Relaxed structures: Ti2FePtSb2

Films of Ti2FePtSb2 with (110) faces were cut to different thicknesses. Each has the bulk's composition, and bare surfaces. The in-plane lattice was held at the bulk's, and all atoms relaxed.

Ti2FePtSb2 (I-42d), relaxed in r2SCAN+rVV10:
{"group": "I-42d", "cell": {"a": 6.038, "c": 11.929}, "sites": [["Fe", "4a", 0, 0, 0], ["Pt", "4b", 0, 0, 0.5], ["Sb", "8d", 0.2311, 0.25, 0.125], ["Ti", "8d", 0.2374, 0.75, 0.125]]}

The (110) surface of Ti2FePtSb2 (I-42d), 4.3 Å film, relaxed in HSE06:
12
Lattice="7.3139 -0.0022 0 -2.3551 6.9244 0 0 0 15.2937" pbc="T T F"
Sb 2.422 6.014 6.197
Sb 0.025 2.681 6.348
Pt -2.325 6.846 6.607
Ti 2.661 0.839 6.922
Fe 2.437 3.571 6.947
Ti 4.824 4.279 6.908
Fe 3.614 0.109 8.346
Ti 6.001 0.817 8.385
Ti 1.483 4.301 8.372
Pt -1.148 3.384 8.686
Sb -1.153 6.143 8.946
Sb 3.599 2.552 9.097

The (110) surface of Ti2FePtSb2 (I-42d), 4.3 Å film, relaxed in PBEsol:
12
Lattice="7.3138 -0.0005 0 -2.3535 6.9248 0 0 0 15.2937" pbc="T T F"
Sb 2.41 6.042 6.258
Sb 0.088 2.647 6.365
Pt -2.313 6.848 6.663
Ti 2.613 0.89 6.883
Fe 2.485 3.536 6.874
Ti 4.764 4.272 6.877
Fe 3.662 0.074 8.419
Ti 5.941 0.81 8.417
Ti 1.436 4.352 8.411
Pt -1.136 3.386 8.631
Sb -1.088 6.109 8.929
Sb 3.587 2.58 9.036

The (110) surface of Ti2FePtSb2 (I-42d), 4.3 Å film, relaxed in r2SCAN:
12
Lattice="7.3573 -0.0025 0 -2.3693 6.9653 0 0 0 15.2937" pbc="T T F"
Sb 2.426 6.074 6.234
Sb 0.071 2.672 6.338
Pt -2.332 6.886 6.661
Ti 2.637 0.874 6.906
Fe 2.49 3.566 6.892
Ti 4.809 4.301 6.878
Fe 3.675 0.083 8.402
Ti 5.994 0.818 8.416
Ti 1.452 4.357 8.388
Pt -1.148 3.404 8.632
Sb -1.114 6.154 8.955
Sb 3.61 2.591 9.059

The (110) surface of Ti2FePtSb2 (I-42d), 4.3 Å film, relaxed in r2SCAN+rVV10:
12
Lattice="7.3349 -0.0019 0 -2.3615 6.9443 0 0 0 15.2937" pbc="T T F"
Sb 2.417 6.058 6.236
Sb 0.069 2.665 6.339
Pt -2.323 6.866 6.66
Ti 2.629 0.877 6.902
Fe 2.486 3.552 6.887
Ti 4.795 4.282 6.872
Fe 3.666 0.08 8.407
Ti 5.976 0.81 8.421
Ti 1.448 4.35 8.392
Pt -1.143 3.394 8.634
Sb -1.112 6.137 8.955
Sb 3.598 2.585 9.058

The (110) surface of Ti2FePtSb2 (I-42d), 6.4 Å film, relaxed in HSE06:
18
Lattice="7.3139 -0.0022 0 -2.3551 6.9244 0 0 0 17.4233" pbc="T T F"
Sb 0.111 2.741 6.273
Sb 2.327 6.151 6.411
Pt 7.288 0.031 6.671
Ti 4.678 4.284 6.682
Ti 2.506 0.96 6.829
Fe 2.661 3.567 6.833
Ti 1.523 4.412 8.633
Fe 3.595 0.043 8.712
Pt -1.051 3.372 8.712
Sb -1.003 5.97 8.658
Ti 6.106 0.597 8.79
Sb 3.819 2.488 8.765
Ti 2.376 0.78 10.594
Fe 4.917 6.716 10.59
Ti 4.887 4.576 10.741
Pt 2.44 3.475 10.752
Sb 2.363 6.201 11.013
Sb -0.08 2.474 11.15

The (110) surface of Ti2FePtSb2 (I-42d), 6.4 Å film, relaxed in PBEsol:
18
Lattice="7.3138 -0.0005 0 -2.3535 6.9248 0 0 0 17.4233" pbc="T T F"
Sb 0.103 2.75 6.296
Sb 2.341 6.132 6.408
Pt 7.297 0.041 6.684
Ti 4.727 4.32 6.701
Ti 2.499 0.954 6.79
Fe 2.613 3.533 6.821
Ti 1.501 4.394 8.612
Fe 3.629 0.019 8.712
Sb 3.795 2.472 8.733
Pt -1.073 3.388 8.712
Sb -0.993 5.999 8.691
Ti 6.116 0.626 8.811
Ti 2.381 0.789 10.633
Fe 4.936 6.776 10.602
Pt 2.435 3.465 10.74
Ti 4.871 4.521 10.723
Sb 2.387 6.197 11.015
Sb -0.09 2.48 11.127

The (110) surface of Ti2FePtSb2 (I-42d), 6.4 Å film, relaxed in r2SCAN:
18
Lattice="7.3573 -0.0025 0 -2.3693 6.9653 0 0 0 17.4233" pbc="T T F"
Sb 0.088 2.75 6.282
Sb 2.356 6.163 6.394
Pt 7.338 0.023 6.689
Ti 4.755 4.334 6.688
Ti 2.511 0.942 6.784
Fe 2.616 3.55 6.813
Ti 1.505 4.411 8.602
Fe 3.64 0.027 8.712
Sb 3.815 2.486 8.72
Pt -1.094 3.418 8.712
Sb -1.001 6.035 8.704
Ti 6.159 0.635 8.821
Ti 2.409 0.801 10.639
Fe 4.963 6.825 10.61
Pt 2.464 3.491 10.735
Ti 4.908 4.548 10.736
Sb 2.405 6.23 11.029
Sb -0.082 2.513 11.141

The (110) surface of Ti2FePtSb2 (I-42d), 6.4 Å film, relaxed in r2SCAN+rVV10:
18
Lattice="7.3349 -0.0019 0 -2.3615 6.9443 0 0 0 17.4233" pbc="T T F"
Sb 0.085 2.745 6.285
Sb 2.348 6.144 6.396
Pt 7.316 0.024 6.689
Ti 4.745 4.319 6.687
Ti 2.503 0.943 6.781
Fe 2.607 3.536 6.812
Ti 1.502 4.4 8.605
Fe 3.633 0.024 8.712
Sb 3.802 2.479 8.721
Pt -1.087 3.405 8.712
Sb -0.999 6.018 8.703
Ti 6.138 0.632 8.818
Ti 2.399 0.798 10.642
Fe 4.951 6.808 10.611
Pt 2.456 3.481 10.734
Ti 4.898 4.532 10.736
Sb 2.398 6.214 11.027
Sb -0.085 2.508 11.139

The (110) surface of Ti2FePtSb2 (I-42d), 8.5 Å film, relaxed in HSE06:
24
Lattice="7.3139 -0.0022 0 -2.3551 6.9244 0 0 0 19.5529" pbc="T T F"
Sb 0.068 2.721 6.242
Sb 2.309 6.126 6.424
Pt 7.277 0.008 6.701
Ti 4.656 4.298 6.69
Ti 2.486 0.908 6.873
Fe 2.565 3.542 6.862
Pt -1.112 3.409 8.639
Ti 1.449 4.351 8.572
Fe 3.63 0.004 8.727
Ti 6.092 0.724 8.723
Sb 3.75 2.488 8.776
Sb -1.063 6.03 8.797
Fe 7.287 0.003 10.826
Ti 2.436 0.725 10.83
Sb 0.093 2.489 10.777
Sb 2.594 6.029 10.756
Pt 2.545 3.408 10.914
Ti 5.106 4.35 10.981
Ti 6.143 0.907 12.68
Fe -1.092 3.543 12.691
Pt 3.62 0.009 12.852
Ti 0.999 4.299 12.863
Sb -1.348 6.127 13.129
Sb 3.725 2.719 13.311

The (110) surface of Ti2FePtSb2 (I-42d), 8.5 Å film, relaxed in PBEsol:
24
Lattice="7.3138 -0.0005 0 -2.3535 6.9248 0 0 0 19.5529" pbc="T T F"
Sb 0.077 2.724 6.261
Sb 2.313 6.11 6.434
Pt 7.286 0.013 6.7
Ti 4.687 4.316 6.691
Ti 2.477 0.918 6.837
Fe 2.546 3.519 6.851
Pt -1.118 3.417 8.632
Ti 1.427 4.347 8.592
Ti 6.094 0.735 8.715
Fe 1.292 6.916 8.727
Sb 3.739 2.483 8.767
Sb -1.058 6.048 8.802
Ti 2.437 0.735 10.838
Sb 0.082 2.484 10.786
Sb 2.599 6.047 10.751
Fe 4.949 6.916 10.826
Pt 2.539 3.417 10.921
Ti 5.084 4.347 10.961
Ti 6.134 0.918 12.715
Fe -1.111 3.52 12.702
Pt 3.629 0.013 12.853
Ti 1.03 4.316 12.862
Sb -1.343 6.11 13.119
Sb 3.734 2.723 13.292

The (110) surface of Ti2FePtSb2 (I-42d), 8.5 Å film, relaxed in r2SCAN:
24
Lattice="7.3573 -0.0025 0 -2.3693 6.9653 0 0 0 19.5529" pbc="T T F"
Sb 0.06 2.736 6.24
Sb 2.33 6.147 6.407
Pt 7.33 0.005 6.697
Ti 4.719 4.336 6.679
Ti 2.494 0.916 6.825
Fe 2.553 3.54 6.834
Pt -1.128 3.439 8.638
Ti 1.44 4.368 8.57
Fe 3.666 0 8.719
Ti 6.133 0.744 8.71
Sb 3.76 2.502 8.753
Sb -1.06 6.079 8.803
Fe 7.345 -0.001 10.834
Ti 2.454 0.746 10.843
Sb 0.081 2.503 10.8
Sb 2.619 6.078 10.75
Pt 2.551 3.438 10.915
Ti 5.119 4.367 10.983
Ti 6.172 0.914 12.728
Fe -1.126 3.541 12.719
Pt 3.652 0.006 12.856
Ti 1.04 4.337 12.874
Sb -1.349 6.148 13.146
Sb 3.739 2.734 13.313

The (110) surface of Ti2FePtSb2 (I-42d), 8.5 Å film, relaxed in r2SCAN+rVV10:
24
Lattice="7.3349 -0.0019 0 -2.3615 6.9443 0 0 0 19.5529" pbc="T T F"
Sb 0.057 2.729 6.246
Sb 2.321 6.129 6.413
Pt 7.308 0.005 6.699
Ti 4.709 4.322 6.679
Ti 2.484 0.917 6.825
Fe 2.544 3.526 6.834
Pt -1.122 3.429 8.642
Ti 1.436 4.357 8.577
Ti 6.115 0.741 8.713
Fe 1.296 6.942 8.723
Sb 3.748 2.495 8.754
Sb -1.056 6.063 8.803
Sb 2.611 6.062 10.75
Ti 2.447 0.742 10.84
Sb 0.081 2.496 10.799
Fe 4.964 6.941 10.83
Pt 2.545 3.428 10.911
Ti 5.104 4.356 10.976
Ti 6.151 0.916 12.728
Fe -1.124 3.527 12.719
Pt 3.641 0.006 12.853
Ti 1.042 4.323 12.873
Sb -1.346 6.13 13.14
Sb 3.724 2.728 13.307
